Relaxed structures: WMoSi4

In WMoSi4, every Mo atom was replaced by V or Nb. Each began in the structure of WMoSi4, and the atoms and the lattice relaxed within its symmetry.

WMoSi4 (P4/mmm), relaxed in PBEsol (GPAW):
{"group": "P4/mmm", "cell": {"a": 3.2, "c": 7.828}, "sites": [["Mo", "1a", 0, 0, 0], ["Si", "2g", 0, 0, 0.3339], ["Si", "2h", 0.5, 0.5, 0.1646], ["W", "1d", 0.5, 0.5, 0.5]]}

WMoSi4 (P4/mmm), relaxed in optB86b-vdW (VASP):
{"group": "P4/mmm", "cell": {"a": 3.219, "c": 7.86}, "sites": [["Mo", "1a", 0, 0, 0], ["Si", "2g", 0, 0, 0.3343], ["Si", "2h", 0.5, 0.5, 0.1643], ["W", "1d", 0.5, 0.5, 0.5]]}

WMoSi4 (P4/mmm), relaxed in r2SCAN+rVV10 (VASP):
{"group": "P4/mmm", "cell": {"a": 3.202, "c": 7.802}, "sites": [["Mo", "1a", 0, 0, 0], ["Si", "2g", 0, 0, 0.3346], ["Si", "2h", 0.5, 0.5, 0.1646], ["W", "1d", 0.5, 0.5, 0.5]]}

WVSi4 (P4/mmm), relaxed in r2SCAN+rVV10 (VASP):
{"group": "P4/mmm", "cell": {"a": 3.161, "c": 7.765}, "sites": [["Si", "2g", 0, 0, 0.3287], ["Si", "2h", 0.5, 0.5, 0.1598], ["V", "1a", 0, 0, 0], ["W", "1d", 0.5, 0.5, 0.5]]}

WNbSi4 (P4/mmm), relaxed in optB86b-vdW (VASP):
{"group": "P4/mmm", "cell": {"a": 3.246, "c": 8.053}, "sites": [["Nb", "1a", 0, 0, 0], ["Si", "2g", 0, 0, 0.3368], ["Si", "2h", 0.5, 0.5, 0.1706], ["W", "1d", 0.5, 0.5, 0.5]]}

WNbSi4 (P4/mmm), relaxed in r2SCAN+rVV10 (VASP):
{"group": "P4/mmm", "cell": {"a": 3.233, "c": 8.009}, "sites": [["Nb", "1a", 0, 0, 0], ["Si", "2g", 0, 0, 0.3377], ["Si", "2h", 0.5, 0.5, 0.1722], ["W", "1d", 0.5, 0.5, 0.5]]}
